Relaxed structures: PtSeTe

Films of PtSeTe with (11-20) faces were cut to different thicknesses. Each has the bulk's composition, and bare surfaces. The in-plane lattice was held at the bulk's, and all atoms relaxed.

PtSeTe (P3m1), relaxed in PBEsol:
{"group": "P3m1", "cell": {"a": 3.915, "c": 4.938}, "sites": [["Pt", "1b", "1/3", "2/3", 0.9904], ["Se", "1a", 0, 0, 0.7405], ["Te", "1c", "2/3", "1/3", 0.269]]}

The (11-20) surface of PtSeTe (P3m1), 5.9 Å film, relaxed in PBEsol:
9
Lattice="4.9377 0 0 0 6.7815 0 0 0 16.9246" pbc="T T F"
Te 3.597 5.797 6.597
Pt 0.066 1.156 6.736
Se 1.285 3.251 6.65
Te 3.405 2.371 8.462
Pt 0.025 4.496 8.462
Se 1.489 6.634 8.462
Pt 0.066 1.156 10.188
Se 1.285 3.251 10.275
Te 3.597 5.797 10.327

The (11-20) surface of PtSeTe (P3m1), 7.8 Å film, relaxed in PBEsol:
12
Lattice="4.9377 0 0 0 6.7815 0 0 0 18.8869" pbc="T T F"
Te 3.817 5.702 6.469
Se 1.132 3.339 6.583
Pt 0.083 1.168 6.764
Te 3.486 2.348 8.499
Pt 0.018 4.509 8.538
Se 1.34 6.669 8.528
Pt 0.018 1.118 10.349
Se 1.34 3.279 10.359
Te 3.486 5.739 10.388
Pt 0.083 4.559 12.123
Se 1.132 6.73 12.303
Te 3.817 2.311 12.417

The (11-20) surface of PtSeTe (P3m1), 9.8 Å film, relaxed in PBEsol:
15
Lattice="4.9377 0 0 0 6.7815 0 0 0 20.8491" pbc="T T F"
Se 1.328 3.224 6.713
Te 3.571 5.837 6.673
Pt 0.07 1.157 6.925
Se 1.492 6.58 8.432
Te 3.404 2.412 8.459
Pt 0.034 4.505 8.46
Pt 0.021 1.164 10.425
Se 1.208 3.325 10.425
Te 3.664 5.723 10.425
Te 3.404 2.412 12.391
Pt 0.034 4.505 12.389
Se 1.492 6.58 12.417
Pt 0.07 1.157 13.924
Se 1.328 3.224 14.136
Te 3.571 5.837 14.176

The (11-20) surface of PtSeTe (P3m1), 11.8 Å film, relaxed in PBEsol:
18
Lattice="4.9377 0 0 0 6.7815 0 0 0 22.8114" pbc="T T F"
Te 3.798 5.759 6.49
Se 1.225 3.323 6.617
Pt 0.128 1.181 6.799
Te 3.491 2.337 8.469
Pt 0.023 4.507 8.514
Se 1.336 6.683 8.556
Pt 0.005 1.118 10.406
Se 1.237 3.317 10.402
Te 3.57 5.682 10.411
Te 3.57 2.291 12.4
Pt 0.005 4.509 12.405
Se 1.237 6.707 12.409
Pt 0.023 1.117 14.297
Se 1.336 3.292 14.256
Te 3.491 5.728 14.342
Pt 0.128 4.572 16.012
Se 1.225 6.714 16.195
Te 3.798 2.369 16.322
